Relaxed structures: Ba3Sr

In Ba3Sr, every Sr atom was replaced by Ca or La. Each began in the structure of Ba3Sr, and the atoms and the lattice relaxed within its symmetry.

Ba3Sr (Pm-3m), relaxed in PBEsol (our DFT code):
{"group": "Pm-3m", "cell": {"a": 6.124}, "sites": [["Ba", "3c", 0, 0.5, 0.5], ["Sr", "1a", 0, 0, 0]]}

Ba3Sr (Pm-3m), relaxed in LDA (VASP):
{"group": "Pm-3m", "cell": {"a": 5.951}, "sites": [["Ba", "3c", 0, 0.5, 0.5], ["Sr", "1a", 0, 0, 0]]}

Ba3Sr (Pm-3m), relaxed in BEEF-vdW (VASP):
{"group": "Pm-3m", "cell": {"a": 6.281}, "sites": [["Ba", "3c", 0, 0.5, 0.5], ["Sr", "1a", 0, 0, 0]]}

Ba3Sr (Pm-3m), relaxed in r2SCAN (our DFT code):
{"group": "Pm-3m", "cell": {"a": 6.381}, "sites": [["Ba", "3c", 0, 0.5, 0.5], ["Sr", "1a", 0, 0, 0]]}

Ba3Sr (Pm-3m), relaxed in HSE06 (our DFT code):
{"group": "Pm-3m", "cell": {"a": 6.418}, "sites": [["Ba", "3c", 0, 0.5, 0.5], ["Sr", "1a", 0, 0, 0]]}

Ba3Ca (Pm-3m), relaxed in BEEF-vdW (VASP):
{"group": "Pm-3m", "cell": {"a": 6.164}, "sites": [["Ba", "3c", 0, 0.5, 0.5], ["Ca", "1a", 0, 0, 0]]}

Ba3Ca (Pm-3m), relaxed in HSE06 (our DFT code):
{"group": "Pm-3m", "cell": {"a": 6.287}, "sites": [["Ba", "3c", 0, 0.5, 0.5], ["Ca", "1a", 0, 0, 0]]}

Ba3La (Pm-3m), relaxed in PBEsol (our DFT code):
{"group": "Pm-3m", "cell": {"a": 5.768}, "sites": [["Ba", "3c", 0, 0.5, 0.5], ["La", "1a", 0, 0, 0]]}

Ba3La (Pm-3m), relaxed in LDA (VASP):
{"group": "Pm-3m", "cell": {"a": 5.625}, "sites": [["Ba", "3c", 0, 0.5, 0.5], ["La", "1a", 0, 0, 0]]}

Ba3La (Pm-3m), relaxed in BEEF-vdW (VASP):
{"group": "Pm-3m", "cell": {"a": 5.966}, "sites": [["Ba", "3c", 0, 0.5, 0.5], ["La", "1a", 0, 0, 0]]}

Ba3La (Pm-3m), relaxed in r2SCAN (our DFT code):
{"group": "Pm-3m", "cell": {"a": 6.043}, "sites": [["Ba", "3c", 0, 0.5, 0.5], ["La", "1a", 0, 0, 0]]}

Ba3La (Pm-3m), relaxed in HSE06 (our DFT code):
{"group": "Pm-3m", "cell": {"a": 6.103}, "sites": [["Ba", "3c", 0, 0.5, 0.5], ["La", "1a", 0, 0, 0]]}

Ba3Ca (Pm-3m), held on the lattice of Ba3Sr, relaxed in PBEsol (our DFT code):
{"group": "Pm-3m", "cell": {"a": 6.124}, "sites": [["Ba", "3c", 0, 0.5, 0.5], ["Ca", "1a", 0, 0, 0]]}

Ba3Ca (Pm-3m), held on the lattice of Ba3Sr, relaxed in LDA (VASP):
{"group": "Pm-3m", "cell": {"a": 5.951}, "sites": [["Ba", "3c", 0, 0.5, 0.5], ["Ca", "1a", 0, 0, 0]]}

Ba3Ca (Pm-3m), held on the lattice of Ba3Sr, relaxed in BEEF-vdW (VASP):
{"group": "Pm-3m", "cell": {"a": 6.282}, "sites": [["Ba", "3c", 0, 0.5, 0.5], ["Ca", "1a", 0, 0, 0]]}

Ba3Ca (Pm-3m), held on the lattice of Ba3Sr, relaxed in r2SCAN (our DFT code):
{"group": "Pm-3m", "cell": {"a": 6.381}, "sites": [["Ba", "3c", 0, 0.5, 0.5], ["Ca", "1a", 0, 0, 0]]}

Ba3Ca (Pm-3m), held on the lattice of Ba3Sr, relaxed in HSE06 (our DFT code):
{"group": "Pm-3m", "cell": {"a": 6.418}, "sites": [["Ba", "3c", 0, 0.5, 0.5], ["Ca", "1a", 0, 0, 0]]}
